Relaxed structures: InSbTe3

The amount of Br in InSbTe3 was varied, by putting it in place of one Te atom (next to 3 Sb) in cells of 35, 20 and 10 atoms. In each cell the atoms and the lattice relaxed.

Br substituting for Te (next to 3 Sb) in InSbTe3 (R3m), 4.76% Br, relaxed in PBE+D3(BJ) (VASP):
{"group": "R3", "cell": {"a": 11.335, "c": 29.225}, "sites": [["Br", "3a", 0, 0, 0.2143], ["In", "3a", 0, 0, 0.4], ["In", "9b", 0.0504, 0.8127, 0.0669], ["In", "9b", 0.1405, 0.4201, 0.4023], ["Sb", "3a", 0, 0, 0.5993], ["Sb", "9b", 0.0499, 0.8005, 0.2701], ["Sb", "9b", 0.1424, 0.4304, 0.6005], ["Te", "3a", 0, 0, 0.0017], ["Te", "3a", 0, 0, 0.7838], ["Te", "9b", 0.0408, 0.8035, 0.6668], ["Te", "9b", 0.0427, 0.8082, 0.4541], ["Te", "9b", 0.0457, 0.8097, 0.8758], ["Te", "9b", 0.1419, 0.4283, 0.0018], ["Te", "9b", 0.1419, 0.4283, 0.2091], ["Te", "9b", 0.1455, 0.4279, 0.7862]]}

Br substituting for Te (next to 3 Sb) in InSbTe3 (R3m), 8.33% Br, relaxed in PBE+D3(BJ) (VASP):
{"group": "R3m", "cell": {"a": 8.547, "c": 29.434}, "sites": [["Br", "3a", 0, 0, 0.2124], ["In", "3a", 0, 0, 0.401], ["In", "9b", 0.0123, 0.5062, 0.4019], ["Sb", "3a", 0, 0, 0.6017], ["Sb", "9b", 0.0094, 0.5047, 0.6021], ["Te", "3a", 0, 0, 0.791], ["Te", "3a", 0, 0, 0.996], ["Te", "9b", 0.0018, 0.5009, 0.0013], ["Te", "9b", 0.0029, 0.5014, 0.7847], ["Te", "9b", 0.0043, 0.5022, 0.2094]]}

Br substituting for Te (next to 3 Sb) in InSbTe3 (R3m), 16.7% Br, relaxed in PBE+D3(BJ) (VASP):
10
Lattice="4.2557 0 0 -2.1278 -3.6855 0 -2.1278 1.2285 -20.0154" pbc="T T T"
Sb 0 0 -18.065
Te -2.128 -1.229 -16.345
Te 0 -2.457 -13.675
In 0 0 -12.171
Te 2.128 -1.229 -9.881
Sb 0 -2.457 -8.14
Br 0 0 -6.353
Te 2.128 -1.229 -3.466
In 0 -2.457 -1.968
Te 0 0 -0.007
